Relaxed structures: SiP2

In SiP2, every Si atom was replaced by Ga or Ge. Each began in the structure of SiP2, and the atoms and the lattice relaxed within its symmetry.

SiP2 (Pa-3), relaxed in r2SCAN+D3(BJ)-ATM+SOC (our DFT code):
{"group": "Pa-3", "cell": {"a": 5.701}, "sites": [["P", "8c", 0.1088, 0.6088, 0.8912], ["Si", "4a", 0, 0, 0]]}

SiP2 (Pa-3), relaxed in r2SCAN-L (VASP):
{"group": "Pa-3", "cell": {"a": 5.725}, "sites": [["P", "8c", 0.1084, 0.6084, 0.8916], ["Si", "4a", 0, 0, 0]]}

SiP2 (Pa-3), relaxed in HSE06 (our DFT code):
{"group": "Pa-3", "cell": {"a": 5.694}, "sites": [["P", "8c", 0.109, 0.609, 0.891], ["Si", "4a", 0, 0, 0]]}

SiP2 (Pa-3), relaxed in HSE12s (our DFT code):
{"group": "Pa-3", "cell": {"a": 5.683}, "sites": [["P", "8c", 0.109, 0.609, 0.891], ["Si", "4a", 0, 0, 0]]}

SiP2 (Pa-3), relaxed in rev-vdW-DF2 (CP2K):
{"group": "Pa-3", "cell": {"a": 5.755}, "sites": [["P", "8c", 0.1092, 0.6092, 0.8908], ["Si", "4a", 0, 0, 0]]}

GaP2 (Pa-3), relaxed in r2SCAN (our DFT code):
{"group": "Pa-3", "cell": {"a": 5.987}, "sites": [["Ga", "4a", 0, 0, 0], ["P", "8c", 0.1007, 0.6007, 0.8993]]}

GaP2 (Pa-3), relaxed in PBEsol (our DFT code):
{"group": "Pa-3", "cell": {"a": 5.937}, "sites": [["Ga", "4a", 0, 0, 0], ["P", "8c", 0.1022, 0.6022, 0.8978]]}

GaP2 (Pa-3), relaxed in LDA (Quantum ESPRESSO):
{"group": "Pa-3", "cell": {"a": 5.892}, "sites": [["Ga", "4a", 0, 0, 0], ["P", "8c", 0.1025, 0.6025, 0.8975]]}

GaP2 (Pa-3), relaxed in r2SCAN+D3(BJ)-ATM+SOC (our DFT code):
{"group": "Pa-3", "cell": {"a": 5.958}, "sites": [["Ga", "4a", 0, 0, 0], ["P", "8c", 0.1011, 0.6011, 0.8989]]}

GaP2 (Pa-3), relaxed in r2SCAN-L (VASP):
{"group": "Pa-3", "cell": {"a": 5.99}, "sites": [["Ga", "4a", 0, 0, 0], ["P", "8c", 0.1005, 0.6005, 0.8995]]}

GaP2 (Pa-3), relaxed in HSE06 (our DFT code):
{"group": "Pa-3", "cell": {"a": 5.974}, "sites": [["Ga", "4a", 0, 0, 0], ["P", "8c", 0.1008, 0.6008, 0.8992]]}

GaP2 (Pa-3), relaxed in HSE12s (our DFT code):
{"group": "Pa-3", "cell": {"a": 5.97}, "sites": [["Ga", "4a", 0, 0, 0], ["P", "8c", 0.1006, 0.6006, 0.8994]]}

GeP2 (Pa-3), relaxed in LDA (Quantum ESPRESSO):
{"group": "Pa-3", "cell": {"a": 5.893}, "sites": [["Ge", "4a", 0, 0, 0], ["P", "8c", 0.104, 0.604, 0.896]]}

GeP2 (Pa-3), relaxed in r2SCAN+D3(BJ)-ATM+SOC (our DFT code):
{"group": "Pa-3", "cell": {"a": 5.931}, "sites": [["Ge", "4a", 0, 0, 0], ["P", "8c", 0.1033, 0.6033, 0.8967]]}

GeP2 (Pa-3), relaxed in r2SCAN-L (VASP):
{"group": "Pa-3", "cell": {"a": 5.973}, "sites": [["Ge", "4a", 0, 0, 0], ["P", "8c", 0.1025, 0.6025, 0.8975]]}

GeP2 (Pa-3), relaxed in HSE06 (our DFT code):
{"group": "Pa-3", "cell": {"a": 5.923}, "sites": [["Ge", "4a", 0, 0, 0], ["P", "8c", 0.1038, 0.6038, 0.8962]]}

GeP2 (Pa-3), relaxed in HSE12s (our DFT code):
{"group": "Pa-3", "cell": {"a": 5.91}, "sites": [["Ge", "4a", 0, 0, 0], ["P", "8c", 0.1038, 0.6038, 0.8962]]}

GeP2 (Pa-3), relaxed in rev-vdW-DF2 (CP2K):
{"group": "Pa-3", "cell": {"a": 6.051}, "sites": [["Ge", "4a", 0, 0, 0], ["P", "8c", 0.1023, 0.6023, 0.8977]]}

GaP2 (Pa-3), held on the lattice of SiP2, relaxed in r2SCAN (our DFT code):
{"group": "Pa-3", "cell": {"a": 5.726}, "sites": [["Ga", "4a", 0, 0, 0], ["P", "8c", 0.1041, 0.6041, 0.8959]]}

GaP2 (Pa-3), held on the lattice of SiP2, relaxed in PBEsol (our DFT code):
{"group": "Pa-3", "cell": {"a": 5.691}, "sites": [["Ga", "4a", 0, 0, 0], ["P", "8c", 0.1055, 0.6055, 0.8945]]}

GaP2 (Pa-3), held on the lattice of SiP2, relaxed in LDA (Quantum ESPRESSO):
{"group": "Pa-3", "cell": {"a": 5.664}, "sites": [["Ga", "4a", 0, 0, 0], ["P", "8c", 0.1056, 0.6056, 0.8944]]}

GaP2 (Pa-3), held on the lattice of SiP2, relaxed in r2SCAN+D3(BJ)-ATM+SOC (our DFT code):
{"group": "Pa-3", "cell": {"a": 5.701}, "sites": [["Ga", "4a", 0, 0, 0], ["P", "8c", 0.1044, 0.6044, 0.8956]]}

GaP2 (Pa-3), held on the lattice of SiP2, relaxed in r2SCAN-L (VASP):
{"group": "Pa-3", "cell": {"a": 5.725}, "sites": [["Ga", "4a", 0, 0, 0], ["P", "8c", 0.1039, 0.6039, 0.8961]]}

GaP2 (Pa-3), held on the lattice of SiP2, relaxed in HSE06 (our DFT code):
{"group": "Pa-3", "cell": {"a": 5.694}, "sites": [["Ga", "4a", 0, 0, 0], ["P", "8c", 0.1043, 0.6043, 0.8957]]}

GaP2 (Pa-3), held on the lattice of SiP2, relaxed in HSE12s (our DFT code):
{"group": "Pa-3", "cell": {"a": 5.683}, "sites": [["Ga", "4a", 0, 0, 0], ["P", "8c", 0.1043, 0.6043, 0.8957]]}
